Relaxed structures: Sn2S3Se

In a sheet of Sn2S3Se, a fraction x of the S atoms was replaced by Te. Every composition used one cell of 12 atoms with 6 of these sites, and the atoms and the in-plane lattice relaxed.

A sheet of Sn2S3Se, relaxed in r2SCAN+D3(BJ) (our DFT code):
12
Lattice="3.6994 0 0 0 12.7957 0 0 0 16.2566" pbc="T T F"
Se 0 7.45 6.497
S 1.85 10.712 6.639
S 0 1.076 6.686
S 1.85 4.225 6.719
Sn 1.85 0 8.128
Sn 1.85 6.398 8.128
Sn 0 9.631 8.087
Sn 0 3.164 8.17
S 1.85 8.57 9.537
S 1.85 2.084 9.617
S 0 11.72 9.57
Se 0 5.346 9.759

A sheet of Sn4TeS5Se2, relaxed in PBEsol (GPAW):
12
Lattice="3.7115 0 0 0 12.9454 0 0 0 16.3425" pbc="T T F"
S 0 1.096 6.607
Se 0 7.529 6.627
S 1.856 10.825 6.635
S 1.856 4.317 6.713
Sn 1.856 0.037 8.066
Sn 0 3.182 8.121
Sn 0 9.808 8.104
Sn 1.856 6.406 8.242
S 0 11.951 9.526
S 1.856 2.095 9.557
Se 0 5.262 9.815
Te 1.856 8.69 10.04

A sheet of Sn4Te3S3Se2, relaxed in PBEsol (GPAW):
12
Lattice="3.7504 0 0 0 13.4408 0 0 0 16.4592" pbc="T T F"
Te 1.875 4.499 6.312
Se 0 7.953 6.623
S 1.875 11.276 6.745
S 0 0.994 6.807
Sn 0 3.293 8.169
Sn 1.875 6.755 8.192
Sn 0 10.199 8.154
Sn 1.875 13.382 8.239
Se 0 5.59 9.723
S 0 12.277 9.658
Te 1.875 2.181 10.075
Te 1.875 8.968 10.058

A sheet of Sn4Te3S3Se2, relaxed in r2SCAN+D3(BJ) (our DFT code):
12
Lattice="3.8687 0 0 0 13.3487 0 0 0 16.4592" pbc="T T F"
Te 1.934 4.407 6.318
Se 0 7.927 6.622
S 0 1.006 6.824
S 1.934 11.174 6.82
Sn 0 3.262 8.146
Sn 1.934 6.717 8.148
Sn 0 10.107 8.245
Sn 1.934 13.283 8.248
Se 0 5.538 9.659
S 0 12.225 9.668
Te 1.934 2.205 10.024
Te 1.934 8.915 10.033

A sheet of Sn4Te5SSe2, relaxed in PBEsol (GPAW):
12
Lattice="3.8609 0 0 0 13.7795 0 0 0 16.5759" pbc="T T F"
Te 1.93 4.571 6.386
Te 1.93 11.539 6.49
Se 0 8.068 6.708
S 0 1.18 6.854
Sn 1.93 0.088 8.233
Sn 0 3.438 8.23
Sn 1.93 6.86 8.215
Sn 0 10.299 8.328
Se 0 5.716 9.749
Te 1.93 2.312 10.081
Te 1.93 9.055 10.113
Te 0 12.661 10.066

A sheet of Sn2Te3Se, relaxed in PBEsol (GPAW):
12
Lattice="3.921 0 0 0 13.943 0 0 0 16.6342" pbc="T T F"
Te 1.961 4.756 6.43
Te 0 1.16 6.498
Te 1.961 11.571 6.599
Se 0 8.172 6.821
Sn 0 3.56 8.225
Sn 1.961 0 8.317
Sn 1.961 6.971 8.317
Sn 0 10.383 8.409
Se 0 5.771 9.814
Te 1.961 2.372 10.035
Te 0 12.783 10.136
Te 1.961 9.187 10.205

A sheet of Sn2Te3Se, relaxed in r2SCAN+D3(BJ) (our DFT code):
12
Lattice="4.0284 0 0 0 13.9605 0 0 0 16.6342" pbc="T T F"
Te 0 1.156 6.529
Te 2.014 4.74 6.471
Te 2.014 11.556 6.61
Se 0 8.165 6.83
Sn 2.014 0 8.317
Sn 0 3.564 8.252
Sn 2.014 6.98 8.317
Sn 0 10.396 8.382
Se 0 5.796 9.804
Te 2.014 2.404 10.024
Te 0 12.804 10.105
Te 2.014 9.221 10.163
